Relaxed structures: Pt2Cu2Al

In Pt2Cu2Al, one Pt atom in 14 was replaced by Fe, Pd or Au. All runs used one cell of 35 atoms, in which the atoms and the lattice relaxed.

Fe substituting for Pt in Pt2Cu2Al (R-3m), 1 in 14, spin-polarized, relaxed in r2SCAN:
{"group": "R3", "cell": {"a": 7.205, "c": 32.054}, "sites": [["Al", "3a", 0, 0, 0.5], ["Al", "9b", 0.0478, 0.8099, 0.1666], ["Al", "9b", 0.1436, 0.4281, 0.5], ["Cu", "3a", 0, 0, 0.104], ["Cu", "3a", 0, 0, 0.8963], ["Cu", "9b", 0.0466, 0.8093, 0.5627], ["Cu", "9b", 0.0495, 0.8123, 0.7706], ["Cu", "9b", 0.1444, 0.4299, 0.1038], ["Cu", "9b", 0.1457, 0.4308, 0.8964], ["Fe", "3a", 0, 0, 0.3007], ["Pt", "3a", 0, 0, 0.7036], ["Pt", "9b", 0.0476, 0.8095, 0.3701], ["Pt", "9b", 0.0487, 0.8056, 0.9621], ["Pt", "9b", 0.1384, 0.4229, 0.2954], ["Pt", "9b", 0.1427, 0.4288, 0.7041]]}

Fe substituting for Pt in Pt2Cu2Al (R-3m), 1 in 14, spin-polarized, relaxed in PBEsol:
{"group": "R3", "cell": {"a": 7.177, "c": 31.849}, "sites": [["Al", "3a", 0, 0, 0.5], ["Al", "9b", 0.0478, 0.8098, 0.1666], ["Al", "9b", 0.1433, 0.4282, 0.5001], ["Cu", "3a", 0, 0, 0.1038], ["Cu", "3a", 0, 0, 0.8966], ["Cu", "9b", 0.0472, 0.8096, 0.5629], ["Cu", "9b", 0.0488, 0.8117, 0.7703], ["Cu", "9b", 0.1443, 0.4299, 0.1035], ["Cu", "9b", 0.1467, 0.4321, 0.8968], ["Fe", "3a", 0, 0, 0.3007], ["Pt", "3a", 0, 0, 0.7032], ["Pt", "9b", 0.0475, 0.8098, 0.3696], ["Pt", "9b", 0.049, 0.8062, 0.9626], ["Pt", "9b", 0.1391, 0.4233, 0.2958], ["Pt", "9b", 0.1428, 0.4287, 0.7037]]}

Pd substituting for Pt in Pt2Cu2Al (R-3m), 1 in 14, relaxed in r2SCAN:
{"group": "R3", "cell": {"a": 7.212, "c": 32.101}, "sites": [["Al", "3a", 0, 0, 0.5001], ["Al", "9b", 0.0475, 0.8098, 0.1667], ["Al", "9b", 0.1433, 0.4284, 0.5], ["Cu", "3a", 0, 0, 0.104], ["Cu", "3a", 0, 0, 0.8959], ["Cu", "9b", 0.0455, 0.8076, 0.5627], ["Cu", "9b", 0.048, 0.8097, 0.7707], ["Cu", "9b", 0.1419, 0.4271, 0.8961], ["Cu", "9b", 0.1434, 0.4289, 0.1041], ["Pd", "3a", 0, 0, 0.2957], ["Pt", "3a", 0, 0, 0.7043], ["Pt", "9b", 0.0472, 0.8091, 0.9623], ["Pt", "9b", 0.0476, 0.8097, 0.371], ["Pt", "9b", 0.142, 0.4286, 0.2956], ["Pt", "9b", 0.1422, 0.4285, 0.7043]]}

Pd substituting for Pt in Pt2Cu2Al (R-3m), 1 in 14, relaxed in PBEsol:
{"group": "R3", "cell": {"a": 7.189, "c": 31.892}, "sites": [["Al", "3a", 0, 0, 0.5001], ["Al", "9b", 0.0475, 0.8098, 0.1667], ["Al", "9b", 0.1432, 0.4284, 0.5], ["Cu", "3a", 0, 0, 0.1037], ["Cu", "3a", 0, 0, 0.8962], ["Cu", "9b", 0.0457, 0.8079, 0.563], ["Cu", "9b", 0.0479, 0.8095, 0.7704], ["Cu", "9b", 0.1419, 0.4271, 0.8964], ["Cu", "9b", 0.1434, 0.4289, 0.1038], ["Pd", "3a", 0, 0, 0.296], ["Pt", "3a", 0, 0, 0.7039], ["Pt", "9b", 0.0473, 0.8091, 0.9627], ["Pt", "9b", 0.0476, 0.8098, 0.3705], ["Pt", "9b", 0.1421, 0.4286, 0.296], ["Pt", "9b", 0.1423, 0.4285, 0.7039]]}

Au substituting for Pt in Pt2Cu2Al (R-3m), 1 in 14, relaxed in r2SCAN:
{"group": "R3", "cell": {"a": 7.231, "c": 32.139}, "sites": [["Al", "3a", 0, 0, 0.4997], ["Al", "9b", 0.0494, 0.2385, 0.167], ["Al", "9b", 0.1434, 0.7141, 0.4999], ["Au", "3a", 0, 0, 0.7054], ["Cu", "3a", 0, 0, 0.1043], ["Cu", "3a", 0, 0, 0.8959], ["Cu", "9b", 0.0484, 0.2378, 0.5624], ["Cu", "9b", 0.0495, 0.2472, 0.7712], ["Cu", "9b", 0.1402, 0.7111, 0.104], ["Cu", "9b", 0.1439, 0.7162, 0.8959], ["Pt", "3a", 0, 0, 0.2955], ["Pt", "9b", 0.045, 0.2357, 0.371], ["Pt", "9b", 0.0466, 0.2381, 0.9622], ["Pt", "9b", 0.1426, 0.7145, 0.2951], ["Pt", "9b", 0.143, 0.7122, 0.7044]]}

Au substituting for Pt in Pt2Cu2Al (R-3m), 1 in 14, relaxed in PBEsol:
{"group": "R3", "cell": {"a": 7.208, "c": 31.925}, "sites": [["Al", "3a", 0, 0, 0.4997], ["Al", "9b", 0.0493, 0.2385, 0.167], ["Al", "9b", 0.1434, 0.7141, 0.4999], ["Au", "3a", 0, 0, 0.7051], ["Cu", "3a", 0, 0, 0.104], ["Cu", "3a", 0, 0, 0.8962], ["Cu", "9b", 0.0484, 0.2377, 0.5627], ["Cu", "9b", 0.0494, 0.2468, 0.7709], ["Cu", "9b", 0.1403, 0.7113, 0.1037], ["Cu", "9b", 0.1437, 0.7159, 0.8962], ["Pt", "3a", 0, 0, 0.2959], ["Pt", "9b", 0.0451, 0.2358, 0.3705], ["Pt", "9b", 0.0466, 0.2381, 0.9626], ["Pt", "9b", 0.1427, 0.7145, 0.2956], ["Pt", "9b", 0.1431, 0.7124, 0.7039]]}
